Relaxed structures: HfZrTi2Si8

Hydrostatic pressure was applied to HfZrTi2Si8. The atoms and the lattice relaxed at each pressure.

HfZrTi2Si8 (Cm), at 2 GPa, relaxed in PBE (VASP):
{"group": "Cm", "cell": {"a": 7.205, "b": 7.215, "c": 7.268, "beta": 104.36}, "sites": [["Hf", "2a", 0.0721, 0.5, 0.7883], ["Si", "2a", 0.2462, 0.5, 0.487], ["Si", "2a", 0.2471, 0, 0.4868], ["Si", "2a", 0.4069, 0.5, 0.1286], ["Si", "2a", 0.4073, 0, 0.1284], ["Si", "4b", 0.3509, 0.25, 0.9034], ["Si", "4b", 0.4969, 0.2496, 0.4874], ["Ti", "4b", 0.1763, 0.2502, 0.2054], ["Zr", "2a", 0.0721, 0, 0.7884]]}

HfZrTi2Si8 (Cm), at 4 GPa, relaxed in PBE (VASP):
{"group": "Cm", "cell": {"a": 7.176, "b": 7.19, "c": 7.22, "beta": 104.4}, "sites": [["Hf", "2a", 0.4277, 0, 0.2112], ["Si", "2a", 0.0925, 0.5, 0.8707], ["Si", "2a", 0.0929, 0, 0.8706], ["Si", "2a", 0.253, 0.5, 0.5133], ["Si", "2a", 0.2538, 0, 0.5131], ["Si", "4b", 0.0031, 0.2504, 0.5126], ["Si", "4b", 0.1492, 0.25, 0.0971], ["Ti", "4b", 0.3239, 0.2498, 0.7952], ["Zr", "2a", 0.4278, 0.5, 0.2111]]}

HfZrTi2Si8 (Cm), at 6 GPa, relaxed in PBE (VASP):
{"group": "Cm", "cell": {"a": 7.149, "b": 7.166, "c": 7.173, "beta": 104.44}, "sites": [["Hf", "2a", 0.4276, 0, 0.2107], ["Si", "2a", 0.0923, 0.5, 0.8699], ["Si", "2a", 0.0927, 0, 0.8698], ["Si", "2a", 0.253, 0.5, 0.5135], ["Si", "2a", 0.2538, 0, 0.5133], ["Si", "4b", 0.0031, 0.2504, 0.5127], ["Si", "4b", 0.1493, 0.25, 0.0976], ["Ti", "4b", 0.324, 0.2498, 0.7958], ["Zr", "2a", 0.4277, 0.5, 0.2106]]}

HfZrTi2Si8 (Cm), at 8 GPa, relaxed in PBE (VASP):
{"group": "Cm", "cell": {"a": 7.124, "b": 7.144, "c": 7.129, "beta": 104.48}, "sites": [["Hf", "2a", 0.0725, 0.5, 0.7898], ["Si", "2a", 0.2462, 0.5, 0.4866], ["Si", "2a", 0.2469, 0, 0.4864], ["Si", "2a", 0.4075, 0.5, 0.131], ["Si", "2a", 0.4079, 0, 0.1309], ["Si", "4b", 0.3505, 0.25, 0.9019], ["Si", "4b", 0.4969, 0.2496, 0.4873], ["Ti", "4b", 0.1758, 0.2502, 0.2036], ["Zr", "2a", 0.0725, 0, 0.7899]]}

HfZrTi2Si8 (Cm), at 8 GPa, relaxed in r2SCAN (VASP):
{"group": "Cm", "cell": {"a": 7.091, "b": 7.116, "c": 7.135, "beta": 104.4}, "sites": [["Hf", "2a", 0.4276, 0, 0.2107], ["Si", "2a", 0.0925, 0.5, 0.8711], ["Si", "2a", 0.0931, 0, 0.8709], ["Si", "2a", 0.253, 0.5, 0.5138], ["Si", "2a", 0.254, 0, 0.5136], ["Si", "4b", 0.0031, 0.2506, 0.5129], ["Si", "4b", 0.1489, 0.25, 0.0959], ["Ti", "4b", 0.3241, 0.2499, 0.7959], ["Zr", "2a", 0.4277, 0.5, 0.2107]]}
